Relaxed structures: Ta2Nb4C3

The amount of Mn in Ta2Nb4C3 was varied, by putting it in place of one Ta atom in cells of 36 and 18 atoms. In each cell the atoms and the lattice relaxed.

Mn substituting for Ta in Ta2Nb4C3 (P-3m1), 12.5% Mn, spin-polarized, relaxed in PBE (VASP):
{"group": "P3m1", "cell": {"a": 6.242, "c": 14.882}, "sites": [["C", "1c", "2/3", "1/3", 0.1643], ["C", "1c", "2/3", "1/3", 0.4995], ["C", "1c", "2/3", "1/3", 0.8367], ["C", "3d", 0.1653, 0.3305, 0.1632], ["C", "3d", 0.1664, 0.3328, 0.8355], ["C", "3d", 0.1667, 0.3333, 0.4994], ["Mn", "1a", 0, 0, 0.0905], ["Nb", "1a", 0, 0, 0.4158], ["Nb", "1a", 0, 0, 0.7509], ["Nb", "1b", "1/3", "2/3", 0.2495], ["Nb", "1b", "1/3", "2/3", 0.5831], ["Nb", "3d", 0, 0.5, 0.4154], ["Nb", "3d", 0.3316, 0.1658, 0.2473], ["Nb", "3d", 0.3332, 0.1666, 0.5833], ["Nb", "3d", 0.5004, 0.0009, 0.7515], ["Ta", "1b", "1/3", "2/3", 0.9184], ["Ta", "3d", 0.0018, 0.5009, 0.0817], ["Ta", "3d", 0.3309, 0.1655, 0.9197]]}

Mn substituting for Ta in Ta2Nb4C3 (P-3m1), 25% Mn, spin-polarized, relaxed in PBE (VASP):
18
Lattice="3.1181 0 0 -1.5591 2.7004 0 0 0 29.3534" pbc="T T T"
Mn 1.559 0.9 1.282
C 0 0 2.156
Nb 0 1.8 3.424
Nb 1.559 0.9 5.919
C 0 0 7.167
Nb 0 1.8 8.415
Nb 1.559 0.9 10.914
C 0 0 12.174
Ta 0 1.8 13.422
Ta 1.559 0.9 15.886
C 0 0 17.135
Nb 0 1.8 18.394
Nb 1.559 0.9 20.897
C 0 0 22.146
Nb 0 1.8 23.395
Nb 1.559 0.9 25.906
C 0 0 27.158
Ta 0 1.8 28.391
